Relaxed structures: SiO2

In SiO2, every O atom was replaced by S or Se. Each began in the structure of SiO2, and the atoms and the lattice relaxed within its symmetry.

SiO2 (Fd-3m), unstable to distortion according to a learned potential, relaxed in AM05 (Quantum ESPRESSO):
{"group": "Fd-3m", "origin": 2, "cell": {"a": 7.442}, "sites": [["O", "16c", 0, 0, 0], ["Si", "8a", 0.125, 0.125, 0.125]]}

SiS2 (Fd-3m), unstable to distortion according to a learned potential, relaxed in r2SCAN (VASP):
{"group": "Fd-3m", "origin": 2, "cell": {"a": 9.661}, "sites": [["S", "16c", 0, 0, 0], ["Si", "8a", 0.125, 0.125, 0.125]]}

SiS2 (Fd-3m), unstable to distortion according to a learned potential, relaxed in PBEsol (GPAW):
{"group": "Fd-3m", "origin": 2, "cell": {"a": 9.745}, "sites": [["S", "16c", 0, 0, 0], ["Si", "8a", 0.125, 0.125, 0.125]]}

SiS2 (Fd-3m), unstable to distortion according to a learned potential, relaxed in AM05 (Quantum ESPRESSO):
{"group": "Fd-3m", "origin": 2, "cell": {"a": 9.752}, "sites": [["S", "16c", 0, 0, 0], ["Si", "8a", 0.125, 0.125, 0.125]]}

SiSe2 (Fd-3m), unstable to distortion according to a learned potential, relaxed in r2SCAN (VASP):
{"group": "Fd-3m", "origin": 2, "cell": {"a": 10.528}, "sites": [["Se", "16c", 0, 0, 0], ["Si", "8a", 0.125, 0.125, 0.125]]}

SiSe2 (Fd-3m), unstable to distortion according to a learned potential, relaxed in PBEsol (GPAW):
{"group": "Fd-3m", "origin": 2, "cell": {"a": 10.612}, "sites": [["Se", "16c", 0, 0, 0], ["Si", "8a", 0.125, 0.125, 0.125]]}

SiSe2 (Fd-3m), unstable to distortion according to a learned potential, relaxed in AM05 (Quantum ESPRESSO):
{"group": "Fd-3m", "origin": 2, "cell": {"a": 10.599}, "sites": [["Se", "16c", 0, 0, 0], ["Si", "8a", 0.125, 0.125, 0.125]]}
